Crystal record: LiErV (P63mc)

The starting structure is that of LiGdSn (P63mc), with Gd replaced by Er, and Sn replaced by V.

Method
VASP relaxed the atoms and the lattice in PBE, with PBE PAW potentials (Li_sv, V_pv, Er_3), a 520 eV cutoff, Gaussian smearing of 0.1 eV and 3×3×4 k-points along the computed cell's own vectors. The spins are collinear and spin–orbit coupling is left out, so no moment has an orbital part. An atom's moment is the part within a sphere round it, so the atoms' moments needn't add up to the cell's. In a test, such moments on V to Ni lay typically 0.2 to 0.4 μB from measured ordered moments. In a test, a search of spin orders like the one below ended with antiparallel spins for three in four known antiferromagnets, and with parallel ones for seven in eight ferromagnets.

Computing times, on virtual CPUs of a shared Intel Xeon server
Method | k-points | Work | Runs | Total CPU time
PBE (VASP) | 3×3×4 | 1 cell of 24 atoms, relaxed | 31 | 28 h
A total includes any relaxation, mostly from another method's geometry, and further runs for band edges, spin states, other properties or references, whose cells and meshes can differ.

The 4f electrons of Er are frozen in the core, as in Er³⁺, so no computed moment includes theirs. By Hund's rules the free ion has 9 μB, from spin and orbit together, and a crystal's field can lower that. The PBE formation energy is against the pure elements, each relaxed by the same method, and has no fitted corrections. In a test on known compounds, such values lay typically 0.05 eV per atom from measured enthalpies, and over 0.18 in one case of ten.

Structure
The crystal is hexagonal (P63mc). Its 24-atom cell in POSCAR format:
LiErV
1.0
9.2899 0 0
-4.6449 8.0453 0
0 0 6.7782
Li V Er
8 8 8
Direct
0.1666 0.3331 0.824
0.6669 0.8334 0.824
0.1666 0.8334 0.824
0.8334 0.6669 0.324
0.3331 0.1666 0.324
0.8334 0.1666 0.324
0.3333 0.6667 0.7727
0.6667 0.3333 0.2727
0.1769 0.3538 0.3573
0.6462 0.8231 0.3573
0.1769 0.8231 0.3573
0.8231 0.6462 0.8573
0.3538 0.1769 0.8573
0.8231 0.1769 0.8573
0.3333 0.6667 0.359
0.6667 0.3333 0.859
0.5116 0.0232 0.5877
0.9768 0.4884 0.5877
0.5116 0.4884 0.5877
0.4884 0.9768 0.0877
0.0232 0.5116 0.0877
0.4884 0.5116 0.0877
0 0 0.5902
0 0 0.0902

Spin moments in μB, without the 4f electrons of Er, in the same order of atoms:
PBE: −0.01 −0.01 −0.01 0.01 0.01 0.01 0.00 0.00 2.35 2.35 2.35 −2.35 −2.35 −2.35 −1.45 1.45 0.01 0.01 0.01 −0.01 −0.01 −0.01 0.04 −0.04

Results
Net spin moment of the 24-atom cell, without the 4f electrons of Er: PBE gives 0.00 μB
Formation energy: PBE gives 0.365 eV/atom
Volume: PBE gives 21.11 Å³ per atom

In PBE the state given has antiparallel spins that cancel, and no gap or one of under 0.1 eV. Its spins started with sizes of 2.5 μB on V. The crystal was first relaxed from a start with parallel spins, and two other patterns of signs were then tried at that geometry. The lower lay 89 meV per atom of V below the first state, so it was relaxed in its turn and is the one given. The first had parallel spins, with a net moment of 26.90 μB for this cell. An order that wasn't tried may lie lower. The relaxation kept the symmetry of the atoms and their starting spins. Any distortions of under 0.02 Å were then averaged out.

As the formation energy is positive, the crystal is unstable against its elements in this method.